Relaxed structures: LiYCu4

In LiYCu4, one Cu atom in 16 was replaced by Fe, Ag or Cd. All runs used one cell of 24 atoms, in which the atoms and the lattice relaxed.

Fe substituting for Cu in LiYCu4 (F-43m), 1 in 16, spin-polarized, relaxed in PBEsol (VASP):
{"group": "R3m", "cell": {"a": 9.986, "c": 12.136}, "sites": [["Cu", "9b", 0.0002, 0.5001, 0.6232], ["Cu", "9b", 0.0847, 0.1695, 0.7896], ["Cu", "9b", 0.1656, 0.0828, 0.4614], ["Cu", "18c", 0.0852, 0.417, 0.7918], ["Fe", "3a", 0, 0, 0.6261], ["Li", "3a", 0, 0, 0.2505], ["Li", "9b", 0.0028, 0.5014, 0.2507], ["Y", "3a", 0, 0, 0.9972], ["Y", "9b", 0.0008, 0.5004, 0.0001]]}

Ag substituting for Cu in LiYCu4 (F-43m), 1 in 16, relaxed in PBEsol (VASP):
{"group": "R3m", "cell": {"a": 10.0, "c": 12.374}, "sites": [["Ag", "3a", 0, 0, 0.6231], ["Cu", "9b", 0.0003, 0.5002, 0.6238], ["Cu", "9b", 0.0849, 0.1697, 0.7974], ["Cu", "9b", 0.167, 0.0835, 0.453], ["Cu", "18c", 0.0844, 0.4157, 0.7927], ["Li", "3a", 0, 0, 0.2488], ["Li", "9b", 0.168, 0.3361, 0.5827], ["Y", "3a", 0, 0, 0.0021], ["Y", "9b", 0.003, 0.5015, 0.9997]]}

Cd substituting for Cu in LiYCu4 (F-43m), 1 in 16, relaxed in PBEsol (VASP):
{"group": "R3m", "cell": {"a": 10.031, "c": 12.437}, "sites": [["Cd", "3a", 0, 0, 0.6219], ["Cu", "9b", 0.0011, 0.5006, 0.6234], ["Cu", "9b", 0.0853, 0.1707, 0.7976], ["Cu", "9b", 0.1688, 0.0844, 0.4524], ["Cu", "18c", 0.085, 0.4162, 0.7928], ["Li", "3a", 0, 0, 0.2479], ["Li", "9b", 0.1685, 0.337, 0.5831], ["Y", "3a", 0, 0, 0.0016], ["Y", "9b", 0.008, 0.504, 0.0008]]}
